Trigonal CaHgCl2 from first principles

CaHgCl2 was derived from CaHgI2 (R-3m) by replacing I by Cl.

Method
Structure relaxed by r2SCAN in our DFT code. Also run on that structure: RPA@r2SCAN (VASP). Relaxed separately: PBEsol (VASP).

Computing times, on virtual CPUs of a shared AMD EPYC server
Method | k-points | One run
r2SCAN (our DFT code) | 7×7×7 | 29 s on 1 CPU
PBEsol (VASP) | 7×7×7 | not given
GLLB-SC (GPAW) | 7×7×7 | not given
r2SCANh (VASP) | 4×4×4 | not given
HSE06 (our DFT code) | 4×4×4 | 31 s on 1 CPU
RPA@r2SCAN (VASP) | n/a | not given
One run is the wall time to compute the 4-atom cell from scratch, at fixed geometry with those k-points, plus any analysis of its bands, orbitals and charges, which differs between methods. The RPA's time for a cell covers about twenty starts of its program, on the primitive cell and several k-meshes, which count as one run.

Spin-orbit coupling is left out of the properties listed below, though the crystal holds Hg. The RPA's numerical error is about 5 meV per atom in a crystal with a clear gap and 15 in one without, or at times three times that, so it doesn't resolve smaller differences.

Structure
data_CaHgCl2
_symmetry_space_group_name_H-M 'R-3m'
_symmetry_Int_Tables_number 166
_cell_length_a 4.057
_cell_length_b 4.057
_cell_length_c 27.711
_cell_angle_alpha 90
_cell_angle_beta 90
_cell_angle_gamma 120
loop_
_atom_site_label
_atom_site_fract_x
_atom_site_fract_y
_atom_site_fract_z
Ca1 0 0 0
Cl1 0 0 0.2821
Hg1 0 0 0.5

Properties
Method | Band gap (eV) | Formation energy (eV/atom) | Volume per atom (Å³) | Bulk modulus (GPa)
r2SCAN | 3.43 | −1.977 | 32.92 | n/a
PBEsol | 3.05 | −1.729 | 31.86 | 8
RPA@r2SCAN | n/a | −1.971 | n/a | n/a

In r2SCAN the gap is indirect; the valence edge is mainly Hg s; the conduction edge is mainly Hg p. GLLB-SC in the program GPAW disagrees on the band gap, giving 5.54 eV. Local-orbital LDA in the program CP2K disagrees on the volume per atom, giving 28.29 Å³. N12 in the program VASP has no result, as its relaxation didn't settle in 14 steps.

Stability
At 0 K, r2SCAN finds a vibration that is very soft or unstable, though local-orbital LDA in the program CP2K finds no imaginary vibration at the zone centre.